Relaxed structures: Mg3Cd3SeTe5

The amount of In in Mg3Cd3SeTe5 was varied, by putting it in place of one Cd atom (site 2 of 3) in cells of 36 and 24 atoms. In each cell the atoms and the lattice relaxed.

In substituting for Cd (site 2 of 3) in Mg3Cd3SeTe5 (P3m1), 11.1% In, spin-polarized, relaxed in PBE (VASP):
{"group": "P31m", "cell": {"a": 7.962, "c": 22.584}, "sites": [["Cd", "1a", 0, 0, 0.9981], ["Cd", "2b", "1/3", "2/3", 0.3393], ["Cd", "2b", "1/3", "2/3", 0.9957], ["Cd", "3c", 0, 0.3372, 0.5142], ["In", "1a", 0, 0, 0.3385], ["Mg", "1a", 0, 0, 0.6578], ["Mg", "2b", "1/3", "2/3", 0.6611], ["Mg", "3c", 0, 0.3316, 0.8259], ["Mg", "3c", 0, 0.336, 0.1636], ["Se", "3c", 0, 0.336, 0.6331], ["Te", "1a", 0, 0, 0.1255], ["Te", "1a", 0, 0, 0.4721], ["Te", "1a", 0, 0, 0.7834], ["Te", "2b", "1/3", "2/3", 0.1229], ["Te", "2b", "1/3", "2/3", 0.4662], ["Te", "2b", "1/3", "2/3", 0.786], ["Te", "3c", 0, 0.3318, 0.9512], ["Te", "3c", 0, 0.3447, 0.2894]]}

In substituting for Cd (site 2 of 3) in Mg3Cd3SeTe5 (P3m1), 16.7% In, relaxed in PBE (VASP):
24
Lattice="4.6031 0 0 -2.3016 3.9864 0 0 0 45.2923" pbc="T T T"
Te 2.302 1.329 2.645
Mg 0 0 3.537
Te 0 0 6.393
In 2.302 1.329 7.683
Te 2.302 1.329 10.735
Cd 0 0 11.808
Se 0 0 14.498
Mg 2.302 1.329 15.101
Te 2.302 1.329 17.927
Mg 0 0 18.84
Te 0 0 21.669
Cd 2.302 1.329 22.689
Te 2.302 1.329 25.558
Mg 0 0 26.461
Te 0 0 29.29
Cd 2.302 1.329 30.303
Te 2.302 1.329 33.173
Cd 0 0 34.186
Se 0 0 36.879
Mg 2.302 1.329 37.477
Te 2.302 1.329 40.304
Mg 0 0 41.213
Te 0 0 44.045
Cd 2.302 1.329 45.063
